Relaxed structures: Al2Cu

In Al2Cu, every Cu atom was replaced by Ni or Ru. Each began in the structure of Al2Cu, and the atoms and the lattice relaxed within its symmetry.

Al2Cu (I4/mcm), relaxed in r2SCAN (VASP):
{"group": "I4/mcm", "cell": {"a": 6.01, "c": 4.776}, "sites": [["Al", "8h", 0.1588, 0.3412, 0.5], ["Cu", "4a", 0, 0, 0.25]]}

Al2Cu (I4/mcm), relaxed in OFR2 (VASP):
{"group": "I4/mcm", "cell": {"a": 6.005, "c": 4.766}, "sites": [["Al", "8h", 0.1583, 0.3417, 0.5], ["Cu", "4a", 0, 0, 0.25]]}

Al2Ni (I4/mcm), relaxed in r2SCAN (VASP):
{"group": "I4/mcm", "cell": {"a": 5.792, "c": 4.847}, "sites": [["Al", "8h", 0.171, 0.329, 0], ["Ni", "4a", 0, 0, 0.25]]}

Al2Ni (I4/mcm), relaxed in PBEsol (VASP):
{"group": "I4/mcm", "cell": {"a": 5.807, "c": 4.848}, "sites": [["Al", "8h", 0.1701, 0.3299, 0], ["Ni", "4a", 0, 0, 0.25]]}

Al2Ni (I4/mcm), relaxed in OFR2 (VASP):
{"group": "I4/mcm", "cell": {"a": 5.804, "c": 4.808}, "sites": [["Al", "8h", 0.1691, 0.3309, 0], ["Ni", "4a", 0, 0, 0.25]]}

Al2Ru (P4/mmm), relaxed in r2SCAN (VASP):
{"group": "P4/mmm", "cell": {"a": 4.193, "c": 2.841}, "sites": [["Al", "2f", 0, 0.5, 0], ["Ru", "1b", 0, 0, 0.5]]}

Al2Ru (P4/mmm), relaxed in OFR2 (VASP):
{"group": "P4/mmm", "cell": {"a": 4.186, "c": 2.835}, "sites": [["Al", "2f", 0, 0.5, 0], ["Ru", "1b", 0, 0, 0.5]]}
